Relaxed structures: Zr2S3Se

One point defect at a time was put into Zr2S3Se: Se-on-S antisite (site 1 of 3); S vacancy (site 2 of 3); Se vacancy. The perfect cell has 24 atoms. Its lattice was held, and the atoms relaxed.

Zr2S3Se (P3m1), relaxed in PBE+D3(BJ) (GPAW):
{"group": "P3m1", "cell": {"a": 3.66, "c": 11.719}, "sites": [["S", "1a", 0, 0, 0.9991], ["S", "1b", "1/3", "2/3", 0.2455], ["S", "1c", "2/3", "1/3", 0.755], ["Se", "1a", 0, 0, 0.4934], ["Zr", "1b", "1/3", "2/3", 0.6346], ["Zr", "1c", "2/3", "1/3", 0.1223]]}

A neutral Se-on-S antisite (site 1 of 3) in Zr2S3Se (P3m1), 24-atom cell, relaxed in PBE+D3(BJ) (GPAW):
{"group": "P3m1", "cell": {"a": 7.319, "c": 11.719}, "sites": [["S", "1a", 0, 0, 0.0006], ["S", "1c", "2/3", "1/3", 0.7539], ["S", "3d", 0.0002, 0.5001, 0.9998], ["S", "3d", 0.1664, 0.3327, 0.7537], ["S", "3d", 0.3333, 0.1667, 0.2469], ["Se", "1a", 0, 0, 0.5095], ["Se", "1b", "1/3", "2/3", 0.2316], ["Se", "3d", 0.0004, 0.5002, 0.5082], ["Zr", "1b", "1/3", "2/3", 0.8751], ["Zr", "1c", "2/3", "1/3", 0.3662], ["Zr", "3d", 0.1655, 0.331, 0.3685], ["Zr", "3d", 0.3336, 0.1668, 0.8774]]}

A neutral S vacancy (site 2 of 3) in Zr2S3Se (P3m1), 24-atom cell, spin-polarized, relaxed in PBE+D3(BJ) (GPAW):
{"group": "P3m1", "cell": {"a": 7.319, "c": 11.719}, "sites": [["S", "1b", "1/3", "2/3", 0.0058], ["S", "1c", "2/3", "1/3", 0.245], ["S", "3d", 0.0032, 0.5016, 0.7525], ["S", "3d", 0.1668, 0.3337, 0.2453], ["S", "3d", 0.3295, 0.1648, 0.9976], ["Se", "1b", "1/3", "2/3", 0.5068], ["Se", "3d", 0.3324, 0.1662, 0.5076], ["Zr", "1a", 0, 0, 0.3652], ["Zr", "1c", "2/3", "1/3", 0.8766], ["Zr", "3d", 0.1727, 0.3454, 0.8794], ["Zr", "3d", 0.5001, 0.0001, 0.3662]]}

A neutral Se vacancy in Zr2S3Se (P3m1), 24-atom cell, spin-polarized, relaxed in PBE+D3(BJ) (GPAW):
{"group": "P3m1", "cell": {"a": 7.319, "c": 11.719}, "sites": [["S", "1a", 0, 0, 0.0015], ["S", "1b", "1/3", "2/3", 0.2419], ["S", "1c", "2/3", "1/3", 0.7539], ["S", "3d", 0.0012, 0.5006, 0.0005], ["S", "3d", 0.166, 0.3321, 0.7533], ["S", "3d", 0.3308, 0.1654, 0.2475], ["Se", "3d", 0.0029, 0.5015, 0.5083], ["Zr", "1b", "1/3", "2/3", 0.8756], ["Zr", "1c", "2/3", "1/3", 0.3664], ["Zr", "3d", 0.171, 0.342, 0.364], ["Zr", "3d", 0.3333, 0.1667, 0.8778]]}
